Relaxed structures: ScAlN2

Biaxial strain was applied to ScAlN2 in the (110) plane. Positive strain is tensile. Indices refer to the conventional cell of the ordered crystal (P4/mmm). On the cubic axes of the simpler crystal in which Al and Sc aren't told apart, (110) is of the type {100}. The atoms and the rest of the lattice relaxed, so that the only stress is the imposed one.

ScAlN2 (P4/mmm), -1.6% biaxial strain in the (110) plane, relaxed in PBEsol (VASP):
{"group": "Cmmm", "cell": {"a": 4.226, "b": 4.338, "c": 4.246}, "sites": [["Al", "2c", 0, 0.5, 0.5], ["N", "2b", 0, 0.5, 0], ["N", "2d", 0, 0, 0.5], ["Sc", "2a", 0, 0, 0]]}

ScAlN2 (P4/mmm), -1.6% biaxial strain in the (110) plane, relaxed in PBE (Quantum ESPRESSO):
{"group": "Cmmm", "cell": {"a": 4.259, "b": 4.376, "c": 4.278}, "sites": [["Al", "2c", 0, 0.5, 0.5], ["N", "2b", 0, 0.5, 0], ["N", "2d", 0, 0, 0.5], ["Sc", "2a", 0, 0, 0]]}

ScAlN2 (P4/mmm), -1.6% biaxial strain in the (110) plane, relaxed in r2SCAN (VASP):
{"group": "Cmmm", "cell": {"a": 4.243, "b": 4.359, "c": 4.255}, "sites": [["Al", "2c", 0, 0.5, 0.5], ["N", "2b", 0, 0.5, 0], ["N", "2d", 0, 0, 0.5], ["Sc", "2a", 0, 0, 0]]}

ScAlN2 (P4/mmm), -1.6% biaxial strain in the (110) plane, relaxed in LDA (CP2K):
{"group": "Cmmm", "cell": {"a": 4.188, "b": 4.299, "c": 4.206}, "sites": [["Al", "2c", 0, 0.5, 0.5], ["N", "2b", 0, 0.5, 0], ["N", "2d", 0, 0, 0.5], ["Sc", "2a", 0, 0, 0]]}

ScAlN2 (P4/mmm), -0.8% biaxial strain in the (110) plane, relaxed in PBEsol (VASP):
{"group": "Cmmm", "cell": {"a": 4.26, "b": 4.316, "c": 4.281}, "sites": [["Al", "2c", 0, 0.5, 0.5], ["N", "2b", 0, 0.5, 0], ["N", "2d", 0, 0, 0.5], ["Sc", "2a", 0, 0, 0]]}

ScAlN2 (P4/mmm), -0.8% biaxial strain in the (110) plane, relaxed in PBE (Quantum ESPRESSO):
{"group": "Cmmm", "cell": {"a": 4.294, "b": 4.352, "c": 4.313}, "sites": [["Al", "2c", 0, 0.5, 0.5], ["N", "2b", 0, 0.5, 0], ["N", "2d", 0, 0, 0.5], ["Sc", "2a", 0, 0, 0]]}

ScAlN2 (P4/mmm), -0.8% biaxial strain in the (110) plane, relaxed in r2SCAN (VASP):
{"group": "Cmmm", "cell": {"a": 4.278, "b": 4.335, "c": 4.29}, "sites": [["Al", "2c", 0, 0.5, 0.5], ["N", "2b", 0, 0.5, 0], ["N", "2d", 0, 0, 0.5], ["Sc", "2a", 0, 0, 0]]}

ScAlN2 (P4/mmm), -0.8% biaxial strain in the (110) plane, relaxed in LDA (CP2K):
{"group": "Cmmm", "cell": {"a": 4.222, "b": 4.277, "c": 4.24}, "sites": [["Al", "2c", 0, 0.5, 0.5], ["N", "2b", 0, 0.5, 0], ["N", "2d", 0, 0, 0.5], ["Sc", "2a", 0, 0, 0]]}

ScAlN2 (P4/mmm), +0.8% biaxial strain in the (110) plane, relaxed in PBEsol (VASP):
{"group": "Cmmm", "cell": {"a": 4.274, "b": 4.329, "c": 4.35}, "sites": [["Al", "2c", 0, 0.5, 0.5], ["N", "2b", 0, 0.5, 0], ["N", "2d", 0, 0, 0.5], ["Sc", "2a", 0, 0, 0]]}

ScAlN2 (P4/mmm), +0.8% biaxial strain in the (110) plane, relaxed in PBE (Quantum ESPRESSO):
{"group": "Cmmm", "cell": {"a": 4.306, "b": 4.363, "c": 4.383}, "sites": [["Al", "2c", 0, 0.5, 0.5], ["N", "2b", 0, 0.5, 0], ["N", "2d", 0, 0, 0.5], ["Sc", "2a", 0, 0, 0]]}

ScAlN2 (P4/mmm), +0.8% biaxial strain in the (110) plane, relaxed in r2SCAN (VASP):
{"group": "Cmmm", "cell": {"a": 4.291, "b": 4.347, "c": 4.359}, "sites": [["Al", "2c", 0, 0.5, 0.5], ["N", "2b", 0, 0.5, 0], ["N", "2d", 0, 0, 0.5], ["Sc", "2a", 0, 0, 0]]}

ScAlN2 (P4/mmm), +0.8% biaxial strain in the (110) plane, relaxed in LDA (CP2K):
{"group": "Cmmm", "cell": {"a": 4.236, "b": 4.29, "c": 4.309}, "sites": [["Al", "2c", 0, 0.5, 0.5], ["N", "2b", 0, 0.5, 0], ["N", "2d", 0, 0, 0.5], ["Sc", "2a", 0, 0, 0]]}

ScAlN2 (P4/mmm), +1.6% biaxial strain in the (110) plane, relaxed in PBEsol (VASP):
{"group": "Cmmm", "cell": {"a": 4.254, "b": 4.363, "c": 4.384}, "sites": [["Al", "2c", 0, 0.5, 0.5], ["N", "2b", 0, 0.5, 0], ["N", "2d", 0, 0, 0.5], ["Sc", "2a", 0, 0, 0]]}

ScAlN2 (P4/mmm), +1.6% biaxial strain in the (110) plane, relaxed in PBE (Quantum ESPRESSO):
{"group": "Cmmm", "cell": {"a": 4.285, "b": 4.398, "c": 4.417}, "sites": [["Al", "2c", 0, 0.5, 0.5], ["N", "2b", 0, 0.5, 0], ["N", "2d", 0, 0, 0.5], ["Sc", "2a", 0, 0, 0]]}

ScAlN2 (P4/mmm), +1.6% biaxial strain in the (110) plane, relaxed in r2SCAN (VASP):
{"group": "Cmmm", "cell": {"a": 4.27, "b": 4.381, "c": 4.394}, "sites": [["Al", "2c", 0, 0.5, 0.5], ["N", "2b", 0, 0.5, 0], ["N", "2d", 0, 0, 0.5], ["Sc", "2a", 0, 0, 0]]}

ScAlN2 (P4/mmm), +1.6% biaxial strain in the (110) plane, relaxed in LDA (CP2K):
{"group": "Cmmm", "cell": {"a": 4.216, "b": 4.324, "c": 4.343}, "sites": [["Al", "2c", 0, 0.5, 0.5], ["N", "2b", 0, 0.5, 0], ["N", "2d", 0, 0, 0.5], ["Sc", "2a", 0, 0, 0]]}

ScAlN2 (P4/mmm), +1.6% biaxial strain in the (110) plane, other dimensions held, relaxed in PBEsol (VASP):
{"group": "Cmmm", "cell": {"a": 4.294, "b": 4.363, "c": 4.384}, "sites": [["Al", "2c", 0, 0.5, 0.5], ["N", "2b", 0, 0.5, 0], ["N", "2d", 0, 0, 0.5], ["Sc", "2a", 0, 0, 0]]}

ScAlN2 (P4/mmm), +1.6% biaxial strain in the (110) plane, other dimensions held, relaxed in PBE (Quantum ESPRESSO):
{"group": "Cmmm", "cell": {"a": 4.328, "b": 4.398, "c": 4.417}, "sites": [["Al", "2c", 0, 0.5, 0.5], ["N", "2b", 0, 0.5, 0], ["N", "2d", 0, 0, 0.5], ["Sc", "2a", 0, 0, 0]]}

ScAlN2 (P4/mmm), +1.6% biaxial strain in the (110) plane, other dimensions held, relaxed in r2SCAN (VASP):
{"group": "Cmmm", "cell": {"a": 4.312, "b": 4.381, "c": 4.394}, "sites": [["Al", "2c", 0, 0.5, 0.5], ["N", "2b", 0, 0.5, 0], ["N", "2d", 0, 0, 0.5], ["Sc", "2a", 0, 0, 0]]}

ScAlN2 (P4/mmm), +1.6% biaxial strain in the (110) plane, other dimensions held, relaxed in LDA (CP2K):
{"group": "Cmmm", "cell": {"a": 4.256, "b": 4.324, "c": 4.343}, "sites": [["Al", "2c", 0, 0.5, 0.5], ["N", "2b", 0, 0.5, 0], ["N", "2d", 0, 0, 0.5], ["Sc", "2a", 0, 0, 0]]}
